Relaxed structures: NaLiAu2Te2

In NaLiAu2Te2, every Au atom was replaced by Cu, Ag, In or Hg. Each began in the structure of NaLiAu2Te2, and the atoms and the lattice relaxed within its symmetry.

NaLiIn2Te2 (P-3m1), held on the lattice of NaLiAu2Te2, relaxed in PBE (GPAW):
{"group": "P-3m1", "cell": {"a": 4.661, "c": 8.199}, "sites": [["In", "2d", "1/3", "2/3", 0.3575], ["Li", "1b", 0, 0, 0.5], ["Na", "1a", 0, 0, 0], ["Te", "2d", "1/3", "2/3", 0.8251]]}
